Relaxed structures: MgLa2

Films of MgLa2 with (110) faces were cut to different thicknesses. Each has the bulk's composition, and bare surfaces. The in-plane lattice was held at the bulk's, and all atoms relaxed.

MgLa2 (P4/mmm), relaxed in r2SCAN:
{"group": "P4/mmm", "cell": {"a": 3.918, "c": 13.134}, "sites": [["La", "1a", 0, 0, 0], ["La", "1d", 0.5, 0.5, 0.5], ["La", "2g", 0, 0, 0.3079], ["Mg", "2h", 0.5, 0.5, 0.1546]]}

MgLa2 (P4/mmm), relaxed in PBEsol:
{"group": "P4/mmm", "cell": {"a": 3.753, "c": 13.333}, "sites": [["La", "1a", 0, 0, 0], ["La", "1d", 0.5, 0.5, 0.5], ["La", "2g", 0, 0, 0.3157], ["Mg", "2h", 0.5, 0.5, 0.1574]]}

The (110) surface of MgLa2 (P4/mmm), 5.3 Å film, relaxed in r2SCAN:
12
Lattice="13.138 0 0 0 5.5398 0 0 0 15.6473" pbc="T T F"
La 4.429 2.77 6.284
La 8.709 2.77 6.284
La 0 2.77 6.499
La 6.569 0 6.739
Mg 2.316 0 6.773
Mg 10.822 0 6.773
Mg 2.316 2.77 8.874
La 6.569 2.77 8.909
Mg 10.822 2.77 8.874
La 0 0 9.148
La 4.429 0 9.364
La 8.709 0 9.364

The (110) surface of MgLa2 (P4/mmm), 5.3 Å film, relaxed in PBEsol:
12
Lattice="13.3644 0 0 0 5.2995 0 0 0 15.6473" pbc="T T F"
La 4.536 2.65 6.345
La 8.829 2.65 6.345
La 0 2.65 6.535
Mg 2.34 0 6.813
La 6.682 0 6.765
Mg 11.025 0 6.813
Mg 2.34 2.65 8.834
Mg 11.025 2.65 8.834
La 6.682 2.65 8.882
La 0 0 9.112
La 4.536 0 9.302
La 8.829 0 9.302

The (110) surface of MgLa2 (P4/mmm), 7.9 Å film, relaxed in r2SCAN:
18
Lattice="13.138 0 0 0 5.5398 0 0 0 18.2946" pbc="T T F"
Mg 2.039 0 6.448
Mg 11.099 0 6.448
La 0 2.77 6.373
La 4.035 2.77 6.58
La 9.103 2.77 6.58
La 6.569 0 6.803
La 0 0 9.147
La 4.12 0 9.147
La 9.018 0 9.147
Mg 1.946 2.77 9.147
La 6.569 2.77 9.147
Mg 11.192 2.77 9.147
La 6.569 0 11.491
La 4.035 2.77 11.715
La 9.103 2.77 11.715
Mg 2.039 0 11.847
Mg 11.099 0 11.847
La 0 2.77 11.922

The (110) surface of MgLa2 (P4/mmm), 7.9 Å film, relaxed in PBEsol:
18
Lattice="13.3644 0 0 0 5.2995 0 0 0 18.2946" pbc="T T F"
La 0 2.65 6.493
Mg 2.106 0 6.573
Mg 11.258 0 6.573
La 4.205 2.65 6.672
La 9.159 2.65 6.672
La 6.682 0 6.828
La 0 0 9.147
La 4.277 0 9.147
La 9.087 0 9.147
Mg 2.04 2.65 9.147
La 6.682 2.65 9.147
Mg 11.325 2.65 9.147
La 6.682 0 11.467
La 4.205 2.65 11.623
La 9.159 2.65 11.623
Mg 2.106 0 11.721
Mg 11.258 0 11.721
La 0 2.65 11.802

The (110) surface of MgLa2 (P4/mmm), 10.6 Å film, relaxed in r2SCAN:
24
Lattice="13.138 0 0 0 5.5398 0 0 0 20.942" pbc="T T F"
La 0 2.77 6.299
Mg 2.121 0 6.382
Mg 11.017 0 6.382
La 4.083 2.77 6.469
La 9.055 2.77 6.469
La 6.569 0 6.814
La 0 0 9.014
Mg 1.964 2.77 9.069
La 6.569 2.77 9.105
Mg 11.174 2.77 9.069
La 4.08 0 9.191
La 9.058 0 9.191
La 6.569 0 11.837
La 4.08 2.77 11.75
La 9.058 2.77 11.75
Mg 1.964 0 11.873
Mg 11.174 0 11.873
La 0 2.77 11.928
La 6.569 2.77 14.128
La 4.083 0 14.472
La 9.055 0 14.472
La 0 0 14.643
Mg 2.121 2.77 14.56
Mg 11.017 2.77 14.56

The (110) surface of MgLa2 (P4/mmm), 10.6 Å film, relaxed in PBEsol:
24
Lattice="13.3644 0 0 0 5.2995 0 0 0 20.942" pbc="T T F"
La 0 2.65 6.497
Mg 2.174 0 6.565
Mg 11.191 0 6.565
La 4.259 2.65 6.611
La 9.105 2.65 6.611
La 6.682 0 6.91
La 0 0 9.094
Mg 2.065 2.65 9.127
Mg 11.3 2.65 9.127
La 4.247 0 9.246
La 9.118 0 9.246
La 6.682 2.65 9.195
La 6.682 0 11.747
La 4.247 2.65 11.696
La 9.118 2.65 11.696
Mg 2.065 0 11.814
Mg 11.3 0 11.814
La 0 2.65 11.848
La 6.682 2.65 14.032
La 4.259 0 14.331
La 9.105 0 14.331
La 0 0 14.445
Mg 2.174 2.65 14.377
Mg 11.191 2.65 14.377
